Relaxed structures: HfZrMo2C4

Biaxial strain was applied to HfZrMo2C4 in the (001) plane. Positive strain is tensile. Indices refer to the conventional cell of the ordered crystal (C2/m). The atoms and the rest of the lattice relaxed, so that the only stress is the imposed one.

HfZrMo2C4 (C2/m), -0.8% biaxial strain in the (001) plane, relaxed in PBEsol (VASP):
{"group": "C2/m", "cell": {"a": 10.427, "b": 3.128, "c": 5.507, "beta": 100.02}, "sites": [["C", "4i", 0.1291, 0, 0.8781], ["C", "4i", 0.1344, 0.5, 0.3751], ["Hf", "2b", 0, 0.5, 0], ["Mo", "4i", 0.2498, 0, 0.2385], ["Zr", "2c", 0, 0, 0.5]]}

HfZrMo2C4 (C2/m), -1.6% biaxial strain in the (001) plane, relaxed in PBEsol (VASP):
{"group": "C2/m", "cell": {"a": 10.343, "b": 3.103, "c": 5.538, "beta": 100.09}, "sites": [["C", "4i", 0.1285, 0, 0.8772], ["C", "4i", 0.1349, 0.5, 0.375], ["Hf", "2b", 0, 0.5, 0], ["Mo", "4i", 0.2496, 0, 0.2358], ["Zr", "2c", 0, 0, 0.5]]}

HfZrMo2C4 (C2/m), -2.4% biaxial strain in the (001) plane, relaxed in PBEsol (VASP):
{"group": "C2/m", "cell": {"a": 10.259, "b": 3.078, "c": 5.571, "beta": 100.16}, "sites": [["C", "4i", 0.1281, 0, 0.8763], ["C", "4i", 0.1353, 0.5, 0.3751], ["Hf", "2b", 0, 0.5, 0], ["Mo", "4i", 0.2493, 0, 0.2339], ["Zr", "2c", 0, 0, 0.5]]}

HfZrMo2C4 (C2/m), -2.4% biaxial strain in the (001) plane, other dimensions held, relaxed in PBEsol (VASP):
{"group": "C2/m", "cell": {"a": 10.259, "b": 3.078, "c": 5.463, "beta": 99.75}, "sites": [["C", "4i", 0.129, 0, 0.8774], ["C", "4i", 0.1343, 0.5, 0.3754], ["Hf", "2b", 0, 0.5, 0], ["Mo", "4i", 0.2498, 0, 0.2392], ["Zr", "2c", 0, 0, 0.5]]}
